Crystal record: Y6AlN7 (C2/m)

Y6AlN7 was modelled from Sc6AlN7 (C2/m; itself made from ScN by substitution) by replacing Sc by Y.

The geometry is from PBE (420 eV cutoff) under symmetry constraints. Single-point runs followed with the hybrid HSE06+D3(BJ)-ATM. Values from the machine-learned potential SevenNet-l3i5 and r2SCAN+rVV10 follow a separate relaxation.

Computing times, on virtual CPUs of a shared Intel Xeon (Granite Rapids) server
Method | k-points | One run
PBE | 6×6×4 | 87 s on 1 CPU
r2SCAN+rVV10 | 6×6×4 | 93 s on 1 CPU
HSE06+D3(BJ)-ATM | 4×4×2 | 1.7 min on 4 CPUs
SevenNet-l3i5 | n/a | 1.1 s on 1 CPU
One run is the wall time to compute the 14-atom cell from scratch, at fixed geometry with those k-points, plus any analysis of its bands, orbitals and charges, which differs between methods.

A machine-learned potential finds that this structure, once disturbed, distorts and gains at least 23 meV per atom.

The crystal is monoclinic, C2/m (No. 12), with a = 10.745 Å, b = 4.862 Å, c = 7.593 Å, β = 98.2°. Its sites are N 4i (0.2030, 0, 0.137), 4i (0.3575, 0, 0.570), 4i (0.0678, 0, 0.733), 2b (0, 1/2, 0); Al 2a (0, 0, 0); Y 4i (0.4294, 0, 0.278), 4i (0.1413, 0, 0.424), 4i (0.7126, 0, 0.139). Y has 6 N at 2.34 to 2.58 Å; Al has 6 N at 2.25 to 2.43 Å.

Property | PBE | HSE06+D3(BJ)-ATM | SevenNet-l3i5 | r2SCAN+rVV10
Band gap (eV) | 0.40 | 1.34 | n/a | 0.73
Formation energy (eV/atom) | −1.485 | n/a | −1.523 | −1.820
Volume per atom (Å³) | 14.02 | n/a | 14.10 | 13.80
Bulk modulus (GPa) | 158 | n/a | 156 | n/a
Harmonic-mean hole mass (m_e) | 0.40 | n/a | n/a | 0.41
Shear modulus (GPa) | 105 | n/a | 94 | n/a
Debye temperature from elasticity (K) | 592 | n/a | 565 | n/a

In PBE the gap is indirect; the valence edge is mainly N p; the conduction edge is mainly Y d.

At 0 K, PBE finds it unstable, with imaginary vibration at the zone centre (down to 289i cm⁻¹).